Relaxed structures: W3MoS3Se5

In W3MoS3Se5, one Mo atom in 4 was replaced by Fe, Nb or Sb. All runs used one cell of 48 atoms, in which the atoms and the lattice relaxed.

W3MoS3Se5 (Pm), relaxed in r2SCAN+rVV10:
{"group": "Pm", "cell": {"a": 5.625, "b": 3.252, "c": 12.988, "beta": 90.41}, "sites": [["Mo", "1a", 0.6733, 0, 0.7506], ["S", "1a", 0.3362, 0, 0.6347], ["S", "1a", 0.66, 0, 0.1299], ["S", "1b", 0.8415, 0.5, 0.8671], ["Se", "1a", 0.3413, 0, 0.8816], ["Se", "1a", 0.6631, 0, 0.3783], ["Se", "1b", 0.1581, 0.5, 0.1174], ["Se", "1b", 0.1636, 0.5, 0.3759], ["Se", "1b", 0.8365, 0.5, 0.6196], ["W", "1a", 0.3309, 0, 0.2468], ["W", "1b", 0.1709, 0.5, 0.7509], ["W", "1b", 0.8247, 0.5, 0.2473]]}

Fe substituting for Mo in W3MoS3Se5 (Pm), 1 in 4, spin-polarized, relaxed in r2SCAN+rVV10:
48
Lattice="5.6155 6.5237 -0.0196 5.6155 -6.5237 -0.0196 -5.5703 0 -12.9149" pbc="T T T"
Se -1.861 -3.267 -11.422
Se 3.761 0 -11.409
Se -1.861 3.267 -11.422
Se -1.991 0 -11.311
S 0.923 -1.606 -11.246
S 0.923 1.606 -11.246
S 0.974 -4.923 -11.146
S 0.974 4.923 -11.146
Mo 1.893 -3.191 -9.717
W -0.911 -1.672 -9.713
W 4.685 -1.662 -9.728
Fe -3.82 0 -9.685
Mo 1.86 0 -9.712
W -0.911 1.672 -9.713
W 4.685 1.662 -9.728
Mo 1.893 3.191 -9.717
S -1.962 0 -8.303
S 3.765 -3.257 -8.203
S 3.779 0 -8.225
S 3.765 3.257 -8.203
Se 0.991 -4.922 -8.081
Se 0.991 4.922 -8.081
Se 0.935 -1.617 -7.99
Se 0.935 1.617 -7.99
Se 4.711 -4.894 -4.883
Se 1.908 -3.265 -4.906
Se 4.717 -1.632 -4.886
Se 1.909 0 -4.91
Se 7.524 0 -4.92
Se 4.717 1.632 -4.886
Se 1.908 3.265 -4.906
Se 4.711 4.894 -4.883
W 3.77 -3.261 -3.205
W 0.996 -1.631 -3.206
W 6.611 -1.63 -3.218
W 3.769 0 -3.209
W 9.385 0 -3.221
W 0.996 1.631 -3.206
W 6.611 1.63 -3.218
W 3.77 3.261 -3.205
S 7.529 -3.264 -1.701
S 1.914 0 -1.687
S 7.53 0 -1.696
S 7.529 3.264 -1.701
Se 4.735 -4.891 -1.528
Se 4.728 -1.627 -1.528
Se 4.728 1.627 -1.528
Se 4.735 4.891 -1.528

Fe substituting for Mo in W3MoS3Se5 (Pm), 1 in 4, spin-polarized, relaxed in rVV10:
48
Lattice="5.6952 6.6196 -0.0225 5.6952 -6.6196 -0.0225 -5.6428 0 -12.9329" pbc="T T T"
Se -1.892 -3.319 -11.468
Se 3.811 0 -11.46
Se -1.892 3.319 -11.468
Se -2.034 0 -11.357
S 0.932 -1.628 -11.283
S 0.932 1.628 -11.283
S 0.988 -4.998 -11.18
S 0.988 4.998 -11.18
Mo 1.915 -3.236 -9.736
W -0.927 -1.695 -9.73
W 4.756 -1.68 -9.745
Fe -3.895 0 -9.704
Mo 1.884 0 -9.73
W -0.927 1.695 -9.73
W 4.756 1.68 -9.745
Mo 1.915 3.236 -9.736
S -2.004 0 -8.309
S 3.816 -3.303 -8.207
S 3.83 0 -8.223
S 3.816 3.303 -8.207
Se 1.005 -4.993 -8.062
Se 1.005 4.993 -8.062
Se 0.946 -1.64 -7.975
Se 0.946 1.64 -7.975
Se 7.641 0 -4.959
Se 4.786 -4.966 -4.919
Se 1.944 -3.313 -4.943
Se 4.792 -1.656 -4.922
Se 1.946 0 -4.946
Se 4.792 1.656 -4.922
Se 1.944 3.313 -4.943
Se 4.786 4.966 -4.919
W 3.833 -3.309 -3.208
W 1.022 -1.655 -3.208
W 6.716 -1.654 -3.224
W 3.832 0 -3.212
W 9.528 0 -3.226
W 1.022 1.655 -3.208
W 6.716 1.654 -3.224
W 3.833 3.309 -3.208
S 7.646 -3.311 -1.686
S 1.951 0 -1.669
S 7.647 0 -1.681
S 7.646 3.311 -1.686
Se 4.816 -4.963 -1.499
Se 4.808 -1.651 -1.499
Se 4.808 1.651 -1.499
Se 4.816 4.963 -1.499

Nb substituting for Mo in W3MoS3Se5 (Pm), 1 in 4, relaxed in r2SCAN+rVV10:
48
Lattice="5.6503 6.5321 -0.0204 5.6503 -6.5321 -0.0204 -5.5978 0 -12.86" pbc="T T T"
Se -1.883 -3.256 -11.359
Se -1.838 0 -11.377
Se 3.778 0 -11.38
Se -1.883 3.256 -11.359
S 0.924 -4.866 -11.193
S 0.956 -1.631 -11.18
S 0.956 1.631 -11.18
S 0.924 4.866 -11.193
Mo 1.887 -3.257 -9.68
W -0.905 -1.634 -9.676
W 4.714 -1.648 -9.697
Nb -3.762 0 -9.662
Mo 1.898 0 -9.684
W -0.905 1.634 -9.676
W 4.714 1.648 -9.697
Mo 1.887 3.257 -9.68
S 3.786 -3.277 -8.196
S -1.822 0 -8.158
S 3.792 0 -8.2
S 3.786 3.277 -8.196
Se 0.938 -4.869 -7.966
Se 0.973 -1.628 -7.984
Se 0.973 1.628 -7.984
Se 0.938 4.869 -7.966
Se 4.739 -4.899 -4.859
Se 1.917 -3.267 -4.882
Se 4.738 -1.633 -4.858
Se 1.918 0 -4.88
Se 7.568 0 -4.903
Se 4.738 1.633 -4.858
Se 1.917 3.267 -4.882
Se 4.739 4.899 -4.859
W 3.787 -3.266 -3.184
W 0.998 -1.633 -3.181
W 6.648 -1.633 -3.202
W 3.788 0 -3.182
W 9.438 0 -3.205
W 0.998 1.633 -3.181
W 6.648 1.633 -3.202
W 3.787 3.266 -3.184
S 7.573 -3.266 -1.688
S 1.923 0 -1.667
S 7.573 0 -1.688
S 7.573 3.266 -1.688
Se 4.759 -4.899 -1.515
Se 4.759 -1.633 -1.514
Se 4.759 1.633 -1.514
Se 4.759 4.899 -1.515

Nb substituting for Mo in W3MoS3Se5 (Pm), 1 in 4, relaxed in rVV10:
48
Lattice="5.7336 6.6297 -0.0338 5.7336 -6.6297 -0.0338 -5.6499 0 -12.8777" pbc="T T T"
Se -1.911 -3.304 -11.408
Se -1.866 0 -11.423
Se 3.832 0 -11.442
Se -1.911 3.304 -11.408
S 0.941 -4.941 -11.235
S 0.971 -1.655 -11.221
S 0.971 1.655 -11.221
S 0.941 4.941 -11.235
Mo 1.92 -3.306 -9.707
W -0.914 -1.659 -9.693
W 4.789 -1.673 -9.729
Nb -3.813 0 -9.676
Mo 1.929 0 -9.709
W -0.914 1.659 -9.693
W 4.789 1.673 -9.729
Mo 1.92 3.306 -9.707
S 3.849 -3.326 -8.206
S -1.845 0 -8.155
S 3.855 0 -8.211
S 3.849 3.326 -8.206
Se 0.962 -4.946 -7.96
Se 0.997 -1.653 -7.975
Se 0.997 1.653 -7.975
Se 0.962 4.946 -7.96
Se 7.701 0 -4.963
Se 4.831 -4.972 -4.91
Se 1.969 -3.314 -4.927
Se 4.83 -1.657 -4.91
Se 1.968 0 -4.927
Se 4.83 1.657 -4.91
Se 1.969 3.314 -4.927
Se 4.831 4.972 -4.91
W 3.869 -3.315 -3.2
W 1.039 -1.657 -3.191
W 6.773 -1.658 -3.226
W 3.868 0 -3.2
W 9.601 0 -3.235
W 1.039 1.657 -3.191
W 6.773 1.658 -3.226
W 3.869 3.315 -3.2
S 7.713 -3.315 -1.694
S 1.98 0 -1.659
S 7.713 0 -1.695
S 7.713 3.315 -1.694
Se 4.859 -4.972 -1.502
Se 4.86 -1.657 -1.503
Se 4.86 1.657 -1.503
Se 4.859 4.972 -1.502

Sb substituting for Mo in W3MoS3Se5 (Pm), 1 in 4, relaxed in r2SCAN+rVV10:
48
Lattice="5.7029 6.5848 -0.0216 5.7029 -6.5848 -0.0216 -5.6507 0 -12.8789" pbc="T T T"
Se -1.949 -3.217 -11.386
Se -1.711 0 -11.378
Se 3.835 0 -11.362
Se -1.949 3.217 -11.386
S 0.828 -4.813 -11.178
S 1.006 -1.617 -11.235
S 1.006 1.617 -11.235
S 0.828 4.813 -11.178
Mo 1.891 -3.201 -9.69
W 4.66 -1.769 -9.705
W -0.816 -1.679 -9.69
Sb -3.75 0 -9.663
Mo 1.919 0 -9.694
W -0.816 1.679 -9.69
W 4.66 1.769 -9.705
Mo 1.891 3.201 -9.69
S 3.773 -3.377 -8.193
S -1.687 0 -8.175
S 3.851 0 -8.239
S 3.773 3.377 -8.193
Se 0.843 -4.809 -7.995
Se 1.022 -1.614 -7.959
Se 1.022 1.614 -7.959
Se 0.843 4.809 -7.995
Se 4.788 -4.938 -4.859
Se 1.937 -3.291 -4.883
Se 4.784 -1.646 -4.859
Se 1.939 0 -4.878
Se 7.64 0 -4.911
Se 4.784 1.646 -4.859
Se 1.937 3.291 -4.883
Se 4.788 4.938 -4.859
W 3.823 -3.293 -3.196
W 1.011 -1.647 -3.19
W 6.715 -1.646 -3.217
W 3.824 0 -3.192
W 9.526 0 -3.219
W 1.011 1.647 -3.19
W 6.715 1.646 -3.217
W 3.823 3.293 -3.196
S 7.646 -3.29 -1.707
S 1.944 0 -1.681
S 7.648 0 -1.709
S 7.646 3.29 -1.707
Se 4.803 -4.938 -1.535
Se 4.808 -1.648 -1.537
Se 4.808 1.648 -1.537
Se 4.803 4.938 -1.535

Sb substituting for Mo in W3MoS3Se5 (Pm), 1 in 4, relaxed in rVV10:
48
Lattice="5.7955 6.6906 -0.0258 5.7955 -6.6906 -0.0258 -5.7331 0 -12.8907" pbc="T T T"
Se -1.994 -3.255 -11.426
Se -1.715 0 -11.431
Se 3.904 0 -11.408
Se -1.994 3.255 -11.426
S 1.029 -1.639 -11.265
S 1.029 1.639 -11.265
S 0.818 -4.864 -11.216
S 0.818 4.864 -11.216
Mo 1.911 -3.255 -9.702
W 4.736 -1.81 -9.722
W -0.823 -1.694 -9.701
Sb -3.803 0 -9.671
Mo 1.961 0 -9.707
W -0.823 1.694 -9.701
W 4.736 1.81 -9.722
Mo 1.911 3.255 -9.702
S 3.828 -3.443 -8.193
S -1.687 0 -8.154
S 3.924 0 -8.24
S 3.828 3.443 -8.193
Se 0.838 -4.869 -7.967
Se 0.838 4.869 -7.967
Se 1.05 -1.636 -7.94
Se 1.05 1.636 -7.94
Se 7.772 0 -4.954
Se 4.874 -5.017 -4.894
Se 1.977 -3.343 -4.919
Se 4.869 -1.672 -4.894
Se 1.98 0 -4.91
Se 4.869 1.672 -4.894
Se 1.977 3.343 -4.919
Se 4.874 5.017 -4.894
W 3.893 -3.346 -3.2
W 1.039 -1.674 -3.191
W 6.835 -1.672 -3.226
W 3.895 0 -3.194
W 9.688 0 -3.23
W 1.039 1.674 -3.191
W 6.835 1.672 -3.226
W 3.893 3.346 -3.2
S 7.78 -3.342 -1.696
S 1.986 0 -1.664
S 7.782 0 -1.7
S 7.78 3.342 -1.696
Se 4.892 -5.018 -1.511
Se 4.901 -1.676 -1.513
Se 4.901 1.676 -1.513
Se 4.892 5.018 -1.511
